Relaxed structures: CsAlO2

In CsAlO2, one O atom in 16 was replaced by N, F or Cl. All runs used one cell of 32 atoms, in which the atoms and the lattice relaxed.

CsAlO2 (Fd-3m), relaxed in LDA (GPAW):
{"group": "Fd-3m", "origin": 2, "cell": {"a": 8.059}, "sites": [["Al", "8b", 0.125, 0.125, 0.625], ["Cs", "8a", 0.125, 0.125, 0.125], ["O", "16d", 0, 0, 0.5]]}

N substituting for O in CsAlO2 (Fd-3m), 1 in 16, spin-polarized, relaxed in LDA (GPAW):
{"group": "R-3m", "cell": {"a": 11.403, "c": 14.073}, "sites": [["Al", "6c", 0, 0, 0.3706], ["Al", "18h", 0.001, 0.5005, 0.6242], ["Cs", "6c", 0, 0, 0.124], ["Cs", "18h", 0.0004, 0.5002, 0.8754], ["N", "3b", 0, 0, 0.5], ["O", "9d", 0, 0.5, 0.5], ["O", "18f", 0, 0.2496, 0], ["O", "18h", 0.0832, 0.1664, 0.6711]]}

F substituting for O in CsAlO2 (Fd-3m), 1 in 16, relaxed in LDA (GPAW):
{"group": "R-3m", "cell": {"a": 11.459, "c": 14.005}, "sites": [["Al", "6c", 0, 0, 0.3669], ["Al", "18h", 0.001, 0.5005, 0.6251], ["Cs", "6c", 0, 0, 0.1195], ["Cs", "18h", 0.0068, 0.5034, 0.874], ["F", "3b", 0, 0, 0.5], ["O", "9d", 0, 0.5, 0.5], ["O", "18f", 0, 0.2492, 0], ["O", "18h", 0.0843, 0.1686, 0.664]]}

Cl substituting for O in CsAlO2 (Fd-3m), 1 in 16, relaxed in LDA (GPAW):
{"group": "R-3m", "cell": {"a": 11.493, "c": 14.37}, "sites": [["Al", "6c", 0, 0, 0.339], ["Al", "18h", 0.0047, 0.5023, 0.6229], ["Cl", "3b", 0, 0, 0.5], ["Cs", "6c", 0, 0, 0.1134], ["Cs", "18h", 0.0062, 0.5031, 0.8747], ["O", "9d", 0, 0.5, 0.5], ["O", "18f", 0, 0.2467, 0], ["O", "18h", 0.086, 0.1721, 0.6702]]}
